Be12Hf (I4/mmm)

Be12Hf was derived from Be12Ti (I4/mmm) by replacing Ti by Hf.

How was it computed?
We optimised the atoms and lattice with plane-wave PBE in GPAW, keeping the symmetry. For comparison we relaxed it with the machine-learned potential PET-OMat-S.

Computing times, on virtual CPUs of a shared server
Method | k-points | One run
PBE (GPAW) | 8×8×8 | 2 min on 2 CPUs
MS2 (VASP) | 8×8×8 | not given
PET-OMat-S | n/a | under 1 s on 1 CPU
One run is the wall time to compute the 13-atom cell from scratch, at fixed geometry with those k-points, plus any analysis of its bands, orbitals and charges, which differs between methods.

The density of states is a broadened average over interpolated bands, and can be 20% or more from the value at the Fermi level itself.

Where are the atoms?
data_Be12Hf
_symmetry_space_group_name_H-M 'I4/mmm'
_symmetry_Int_Tables_number 139
_cell_length_a 7.473
_cell_length_b 7.473
_cell_length_c 4.206
_cell_angle_alpha 90
_cell_angle_beta 90
_cell_angle_gamma 90
loop_
_atom_site_label
_atom_site_fract_x
_atom_site_fract_y
_atom_site_fract_z
Be1 0.25 0.25 0.25
Be2 0 0.3541 0
Be3 0 0.2234 0.5
Hf1 0 0 0

What does the calculation predict?
Formation energy (eV/atom): PBE gives −0.152, PET-OMat-S gives −0.177
Volume per atom (Å³): PBE gives 9.03, PET-OMat-S gives 8.97
Bulk modulus (GPa): PET-OMat-S gives 121
Density of states within 0.4 eV of E_F (states/eV per atom): PBE gives 0.19

It has no band gap in PBE, and the states at the Fermi level are mainly Be p and Hf d.

What is known of its stability?
At 0 K, PET-OMat-S finds no imaginary vibration at the zone centre.